TiCoMo (P3m1)

TiCoMo was derived from TiWMo (P3m1; itself made from Ti by substitution) by replacing W by Co.

Method
Structure relaxed by PBEsol in the program GPAW. Also run on that structure: r2SCAN (VASP) and all-electron LDA (FLEUR). Relaxed separately: the machine-learned potential MACE-MPA-0.

Computing times, on virtual CPUs of a shared Intel Xeon server
Method | k-points | One run
PBEsol (GPAW) | 14×14×6 | 3.8 min on 2 CPUs
LDA (FLEUR) | 14×14×6 | not given
r2SCAN (VASP) | 14×14×6 | not given
MACE-MPA-0 | n/a | under 1 s on 1 CPU
One run is the wall time to compute the 3-atom cell from scratch, at fixed geometry with those k-points, plus any analysis of its bands, orbitals and charges, which differs between methods.

A machine-learned potential finds that this structure, once disturbed, distorts and gains at least 217 meV per atom. The Fermi velocity is from interpolated bands, which at times puts it 10 to 20% too low. The density of states is a broadened average over interpolated bands, and can be 20% or more from the value at the Fermi level itself. The spins were started parallel, and another order may lie lower.

Structure
Trigonal, P3m1 (No. 156), with a = 2.746 Å, c = 6.392 Å
Ti 1b (1/3, 2/3, 0.356)
Mo 1a (0, 0, 0.982)
Co 1c (2/3, 1/3, 0.662)

Properties
Property | Method and value
Formation energy (eV/atom) | PBEsol gives 0.151, MACE-MPA-0 gives 0.072
Spin moment per atom (μB) | PBEsol gives 0.13, r2SCAN gives 0.41, LDA gives 0.06
Volume per atom (Å³) | PBEsol gives 13.91, MACE-MPA-0 gives 14.14
Density of states at E_F (states/eV per atom) | PBEsol gives 1.26, r2SCAN gives 1.14, LDA gives 1.31
Mean Fermi velocity (10⁵ m/s) | PBEsol gives 2.3, r2SCAN gives 2.5, LDA gives 2.3

It has no band gap in PBEsol, and the states at the Fermi level are mainly Co d, Mo d and Ti d.

Stability
At 0 K, MACE-MPA-0 finds it unstable against strain. In PBEsol it is unstable against its elements.